Relaxed structures from a DFT study of interstitial Ni in CaF2 (Fm-3m)

They can include metastable forms and reference structures, such as a clean host or a free molecule. Learned potentials proposed many of the starting structures, and made any amorphous part.

A periodic cell (Ca20F40Ni, charge -1, atomic moments summing to 0.7 μB), relaxed in r2SCAN:
61
Lattice="-2.7192 5.4383 8.1575 8.1575 5.4383 2.7192 -8.1575 5.4383 -2.7192" pbc="T T T"
Ni -7.052 6.608 -1.131
Ca -2.678 2.772 -0.052
Ca -2.741 8.178 -0.054
Ca -5.275 5.383 0.048
F -1.41 9.501 1.196
F 1.476 9.451 1.239
F -1.327 4.196 1.339
F -4.021 6.84 1.347
F -1.315 6.877 1.315
F 1.393 6.863 1.328
F -4.054 9.578 1.327
F -3.946 4.08 1.382
F 1.385 4.229 1.351
F -6.706 6.971 1.463
Ca -2.666 5.549 2.699
Ca 2.74 5.52 2.699
Ca -5.383 8.263 2.703
Ca 0.051 8.355 2.664
Ca -2.559 10.944 2.663
F 0.04 10.919 2.698
Ca -0.052 2.953 2.801
F -4.051 6.868 4.039
F -1.314 6.906 4.008
F 1.375 6.887 4.046
F 6.7 6.908 3.958
F -9.506 9.549 4.003
F -4.043 9.595 4.049
F 1.377 4.22 4.094
F -1.395 4.251 4.112
F 4.085 6.838 4.054
F -1.403 9.524 4.114
F 1.533 9.509 4.121
F -6.774 9.593 4.052
F -4.04 12.273 4.051
F -1.405 12.434 4.093
Ca 0.046 10.955 5.26
Ca 0.027 5.558 5.42
Ca -2.701 8.216 5.418
Ca 2.782 8.174 5.435
Ca -5.393 10.927 5.402
Ca -2.729 13.654 5.415
F -4.092 6.824 6.699
F -1.355 6.855 6.683
F 1.381 9.585 6.742
F -1.316 12.285 6.743
F 1.397 6.866 6.779
F -6.714 9.541 6.759
F -4.034 9.569 6.775
F -1.319 9.594 6.762
F 4.097 9.589 6.751
F -6.692 12.261 6.752
F -4.026 12.275 6.767
F 1.396 12.296 6.774
Ca 0.019 8.247 8.109
Ca 2.698 10.929 8.079
Ca -2.663 10.95 8.129
Ca 0.042 13.626 8.089
F 4.008 9.514 9.393
F 1.361 9.581 9.478
F 1.383 12.285 9.485
Ca 5.359 10.827 10.699
